Relaxed structures: Fe3Co

In Fe3Co, every Fe atom was replaced by Mn, Cu, Mo or Ru. Each began in the structure of Fe3Co, and the atoms and the lattice relaxed within its symmetry.

Cu3Co (Cmmm), spin-polarized, unstable to distortion according to a learned potential, relaxed in LDA (VASP):
{"group": "Cmmm", "cell": {"a": 2.612, "b": 4.022, "c": 8.184}, "sites": [["Co", "2d", 0, 0, 0.5], ["Cu", "2a", 0, 0, 0], ["Cu", "4l", 0, 0.5, 0.2516]]}

Ru3Co (Cmmm), spin-polarized, unstable to distortion according to a learned potential, relaxed in LDA (VASP):
{"group": "Cmmm", "cell": {"a": 2.681, "b": 4.406, "c": 8.704}, "sites": [["Co", "2d", 0, 0, 0.5], ["Ru", "2a", 0, 0, 0], ["Ru", "4l", 0, 0.5, 0.2594]]}

Cu3Co (Cmmm), held on the lattice of Fe3Co, spin-polarized, relaxed in LDA (VASP):
{"group": "Cmmm", "cell": {"a": 2.743, "b": 3.9, "c": 7.799}, "sites": [["Co", "2d", 0, 0, 0.5], ["Cu", "2a", 0, 0, 0], ["Cu", "4l", 0, 0.5, 0.2511]]}
